Relaxed structures: ZrOS

In ZrOS, every S atom was replaced by Se or Te. Each began in the structure of ZrOS, and the atoms and the lattice relaxed within its symmetry.

ZrOS (P4/nmm), relaxed in r2SCAN (our DFT code):
{"group": "P4/nmm", "origin": 2, "cell": {"a": 3.601, "c": 6.376}, "sites": [["O", "2a", 0.25, 0.75, 0], ["S", "2c", 0.25, 0.25, 0.3713], ["Zr", "2c", 0.25, 0.25, 0.8041]]}

ZrOS (P4/nmm), relaxed in LDA (GPAW):
{"group": "P4/nmm", "origin": 2, "cell": {"a": 3.534, "c": 6.274}, "sites": [["O", "2a", 0.25, 0.75, 0], ["S", "2c", 0.25, 0.25, 0.3736], ["Zr", "2c", 0.25, 0.25, 0.8042]]}

ZrOS (P4/nmm), relaxed in HISS+SOC (our DFT code):
{"group": "P4/nmm", "origin": 2, "cell": {"a": 3.573, "c": 6.343}, "sites": [["O", "2a", 0.25, 0.75, 0], ["S", "2c", 0.25, 0.25, 0.3715], ["Zr", "2c", 0.25, 0.25, 0.8044]]}

ZrOS (P4/nmm), relaxed in HSE06 (VASP):
{"group": "P4/nmm", "origin": 2, "cell": {"a": 3.58, "c": 6.35}, "sites": [["O", "2a", 0.25, 0.75, 0], ["S", "2c", 0.25, 0.25, 0.3724], ["Zr", "2c", 0.25, 0.25, 0.804]]}

ZrOS (P4/nmm), relaxed in rev-vdW-DF2 (CP2K):
{"group": "P4/nmm", "origin": 2, "cell": {"a": 3.605, "c": 6.383}, "sites": [["O", "2a", 0.25, 0.75, 0], ["S", "2c", 0.25, 0.25, 0.3725], ["Zr", "2c", 0.25, 0.25, 0.8031]]}

ZrOSe (P4/nmm), relaxed in r2SCAN (our DFT code):
{"group": "P4/nmm", "origin": 2, "cell": {"a": 3.673, "c": 6.681}, "sites": [["O", "2a", 0.25, 0.75, 0], ["Se", "2c", 0.25, 0.25, 0.369], ["Zr", "2c", 0.25, 0.25, 0.8163]]}

ZrOSe (P4/nmm), relaxed in LDA (GPAW):
{"group": "P4/nmm", "origin": 2, "cell": {"a": 3.613, "c": 6.526}, "sites": [["O", "2a", 0.25, 0.75, 0], ["Se", "2c", 0.25, 0.25, 0.3724], ["Zr", "2c", 0.25, 0.25, 0.8156]]}

ZrOSe (P4/nmm), relaxed in HISS+SOC (our DFT code):
{"group": "P4/nmm", "origin": 2, "cell": {"a": 3.644, "c": 6.648}, "sites": [["O", "2a", 0.25, 0.75, 0], ["Se", "2c", 0.25, 0.25, 0.3695], ["Zr", "2c", 0.25, 0.25, 0.8164]]}

ZrOSe (P4/nmm), relaxed in HSE06 (VASP):
{"group": "P4/nmm", "origin": 2, "cell": {"a": 3.654, "c": 6.636}, "sites": [["O", "2a", 0.25, 0.75, 0], ["Se", "2c", 0.25, 0.25, 0.3708], ["Zr", "2c", 0.25, 0.25, 0.8157]]}

ZrOSe (P4/nmm), relaxed in rev-vdW-DF2 (CP2K):
{"group": "P4/nmm", "origin": 2, "cell": {"a": 3.688, "c": 6.67}, "sites": [["O", "2a", 0.25, 0.75, 0], ["Se", "2c", 0.25, 0.25, 0.3711], ["Zr", "2c", 0.25, 0.25, 0.8154]]}

ZrOTe (P4/nmm), relaxed in r2SCAN (our DFT code):
{"group": "P4/nmm", "origin": 2, "cell": {"a": 3.657, "c": 9.294}, "sites": [["O", "2a", 0.25, 0.75, 0], ["Te", "2c", 0.25, 0.25, 0.3083], ["Zr", "2c", 0.25, 0.25, 0.8712]]}

ZrOTe (P4/nmm), relaxed in PBEsol (our DFT code):
{"group": "P4/nmm", "origin": 2, "cell": {"a": 3.623, "c": 8.882}, "sites": [["O", "2a", 0.25, 0.75, 0], ["Te", "2c", 0.25, 0.25, 0.321], ["Zr", "2c", 0.25, 0.25, 0.8655]]}

ZrOTe (P4/nmm), relaxed in LDA (GPAW):
{"group": "P4/nmm", "origin": 2, "cell": {"a": 3.588, "c": 8.697}, "sites": [["O", "2a", 0.25, 0.75, 0], ["Te", "2c", 0.25, 0.25, 0.3245], ["Zr", "2c", 0.25, 0.25, 0.8644]]}

ZrOTe (P4/nmm), relaxed in HISS+SOC (our DFT code):
{"group": "P4/nmm", "origin": 2, "cell": {"a": 3.634, "c": 9.232}, "sites": [["O", "2a", 0.25, 0.75, 0], ["Te", "2c", 0.25, 0.25, 0.3081], ["Zr", "2c", 0.25, 0.25, 0.8712]]}

ZrOTe (P4/nmm), relaxed in HSE06 (VASP):
{"group": "P4/nmm", "origin": 2, "cell": {"a": 3.638, "c": 9.42}, "sites": [["O", "2a", 0.25, 0.75, 0], ["Te", "2c", 0.25, 0.25, 0.3033], ["Zr", "2c", 0.25, 0.25, 0.8733]]}

ZrOTe (P4/nmm), relaxed in rev-vdW-DF2 (CP2K):
{"group": "P4/nmm", "origin": 2, "cell": {"a": 3.667, "c": 9.0}, "sites": [["O", "2a", 0.25, 0.75, 0], ["Te", "2c", 0.25, 0.25, 0.3202], ["Zr", "2c", 0.25, 0.25, 0.8662]]}

ZrOSe (P4/nmm), held on the lattice of ZrOS, relaxed in r2SCAN (our DFT code):
{"group": "P4/nmm", "origin": 2, "cell": {"a": 3.601, "c": 6.377}, "sites": [["O", "2a", 0.25, 0.75, 0], ["Se", "2c", 0.25, 0.25, 0.3725], ["Zr", "2c", 0.25, 0.25, 0.8109]]}

ZrOSe (P4/nmm), held on the lattice of ZrOS, relaxed in PBEsol (our DFT code):
{"group": "P4/nmm", "origin": 2, "cell": {"a": 3.568, "c": 6.327}, "sites": [["O", "2a", 0.25, 0.75, 0], ["Se", "2c", 0.25, 0.25, 0.3744], ["Zr", "2c", 0.25, 0.25, 0.8105]]}

ZrOSe (P4/nmm), held on the lattice of ZrOS, relaxed in LDA (GPAW):
{"group": "P4/nmm", "origin": 2, "cell": {"a": 3.534, "c": 6.275}, "sites": [["O", "2a", 0.25, 0.75, 0], ["Se", "2c", 0.25, 0.25, 0.3744], ["Zr", "2c", 0.25, 0.25, 0.8113]]}

ZrOSe (P4/nmm), held on the lattice of ZrOS, relaxed in HISS+SOC (our DFT code):
{"group": "P4/nmm", "origin": 2, "cell": {"a": 3.573, "c": 6.342}, "sites": [["O", "2a", 0.25, 0.75, 0], ["Se", "2c", 0.25, 0.25, 0.373], ["Zr", "2c", 0.25, 0.25, 0.8111]]}

ZrOSe (P4/nmm), held on the lattice of ZrOS, relaxed in HSE06 (VASP):
{"group": "P4/nmm", "origin": 2, "cell": {"a": 3.58, "c": 6.35}, "sites": [["O", "2a", 0.25, 0.75, 0], ["Se", "2c", 0.25, 0.25, 0.3736], ["Zr", "2c", 0.25, 0.25, 0.8108]]}

ZrOSe (P4/nmm), held on the lattice of ZrOS, relaxed in rev-vdW-DF2 (CP2K):
{"group": "P4/nmm", "origin": 2, "cell": {"a": 3.605, "c": 6.383}, "sites": [["O", "2a", 0.25, 0.75, 0], ["Se", "2c", 0.25, 0.25, 0.3735], ["Zr", "2c", 0.25, 0.25, 0.8106]]}
